Relaxed structures: GeSi13C2

One point defect at a time was put into GeSi13C2: C-on-Si antisite (site 6 of 10); O interstitial. The perfect cell has 32 atoms. Its lattice was held, and the atoms relaxed.

A neutral C-on-Si antisite (site 6 of 10) in GeSi13C2 (Cm), 32-atom cell, relaxed in r2SCAN:
32
Lattice="0 -7.3131 0 6.3877 3.6565 0.0008 -4.2569 0 12.0371" pbc="T T T"
C 1.148 -5.392 1.394
Si 4.255 -3.657 1.423
C 1.148 -1.921 1.394
Ge 4.275 0 1.509
Si 0.207 0 2.026
Si 0.232 -3.657 2.104
Si 2.988 -1.866 2.155
Si 2.988 1.866 2.155
Si -0.003 -3.657 4.526
Si 3.222 -1.838 4.495
Si -0.015 0 4.536
Si 3.222 1.838 4.495
Si 2.122 -3.657 5.291
Si 2.141 0 5.27
Si -1.07 -5.465 5.556
Si -1.07 -1.848 5.556
Si 2.101 -3.657 7.548
C -1.079 -5.48 7.597
C -1.079 -1.833 7.597
Ge 2.119 0 7.594
Si 0.8 -1.847 8.211
Si -1.963 0 8.185
Si 0.8 1.847 8.211
Si -2.003 -3.657 8.458
Si 1.079 -1.855 10.517
Si -2.117 0 10.54
Si 1.079 1.855 10.517
C -2.117 -3.657 10.572
Si -0.247 -3.657 11.191
Si 0.019 0 11.247
Si -3.061 -5.3 11.387
Si -3.061 -2.013 11.387

A neutral C-on-Si antisite (site 6 of 10) in GeSi13C2 (Cm), 32-atom cell, relaxed in PBEsol:
32
Lattice="0 -7.2814 0 6.3656 3.6407 0.0191 -4.2078 0 12.0014" pbc="T T T"
C 1.141 -5.368 1.391
Si 4.259 -3.641 1.428
C 1.141 -1.913 1.391
Ge 4.269 0 1.526
Si 0.234 0 2.003
Si 0.248 -3.641 2.092
Si 2.97 -1.863 2.151
Si 2.97 1.863 2.151
Si 0.005 -3.641 4.51
Si 3.236 -1.833 4.485
Si -0.012 0 4.517
Si 3.236 1.833 4.485
Si 2.126 -3.641 5.293
Si 2.143 0 5.261
Si -1.052 -5.44 5.564
Si -1.052 -1.841 5.564
C -1.068 -5.447 7.591
Si 2.121 -3.641 7.551
C -1.068 -1.834 7.591
Ge 2.141 0 7.589
Si 0.805 -1.841 8.197
Si -1.926 0 8.161
Si 0.805 1.841 8.197
Si -1.96 -3.641 8.444
C -2.085 -3.641 10.539
Si 1.119 -1.853 10.497
Si -2.085 0 10.515
Si 1.119 1.853 10.497
Si -0.223 -3.641 11.161
Si 0.053 0 11.224
Si -3.013 -5.267 11.361
Si -3.013 -2.014 11.361

A neutral O interstitial in GeSi13C2 (Cm), 32-atom cell, relaxed in r2SCAN:
33
Lattice="0 -7.3131 0 6.3877 3.6565 0.0008 -4.2569 0 12.0371" pbc="T T T"
Ge 4.21 0.042 1.34
C 1.098 -5.418 1.43
C 1.098 -1.812 1.43
Si 4.255 -3.615 1.506
Si 0.178 -3.615 1.827
Si 2.969 -1.795 2.123
Si 0.167 0.042 2.123
Si 2.969 1.878 2.123
O -0.201 -3.615 3.383
Si 3.259 -1.746 4.46
Si -0.026 0.042 4.535
Si 3.259 1.829 4.46
Si 0.038 -3.615 4.986
Si 2.115 0.042 5.245
Si 2.259 -3.615 5.281
Si -1.077 -5.488 5.648
Si -1.077 -1.742 5.648
Si 2.067 -3.615 7.53
Ge 2.087 0.042 7.539
C -1.122 -5.506 7.603
C -1.122 -1.724 7.603
Si -1.988 -3.615 8.199
Si 0.778 -1.801 8.192
Si -2.036 0.042 8.211
Si 0.778 1.884 8.192
Si -2.14 -3.615 10.548
Si 1.087 -1.801 10.493
Si -2.213 0.042 10.507
Si 1.087 1.884 10.493
Si -0.061 0.042 11.115
Si -0.008 -3.615 11.29
Si -3.185 -5.445 11.501
Si -3.185 -1.784 11.501

A neutral O interstitial in GeSi13C2 (Cm), 32-atom cell, relaxed in PBEsol:
33
Lattice="0 -7.2814 0 6.3656 3.6407 0.0191 -4.2078 0 12.0014" pbc="T T T"
Ge 4.218 0.041 1.269
C 1.103 -5.404 1.47
C 1.103 -1.795 1.47
Si 4.26 -3.599 1.56
Si 0.188 -3.599 1.827
Si 2.973 -1.763 2.123
Si 0.203 0.041 2.131
Si 2.973 1.845 2.123
O -0.336 -3.599 3.368
Si 3.306 -1.694 4.448
Si 3.306 1.777 4.448
Si -0.02 0.041 4.533
Si 0.07 -3.599 4.96
Si 2.304 -3.599 5.18
Si 2.112 0.041 5.274
Si -1.044 -5.462 5.663
Si -1.044 -1.737 5.663
Si 2.07 -3.599 7.44
C -1.111 -5.478 7.607
C -1.111 -1.72 7.607
Ge 2.105 0.041 7.572
Si -1.937 -3.599 8.185
Si 0.784 -1.814 8.17
Si -2.027 0.041 8.172
Si 0.784 1.896 8.17
Si -2.099 -3.599 10.535
Si 1.132 -1.813 10.468
Si -2.227 0.041 10.471
Si 1.132 1.896 10.468
Si -0.047 0.041 11.003
Si 0.022 -3.599 11.307
Si -3.145 -5.412 11.51
Si -3.145 -1.787 11.51
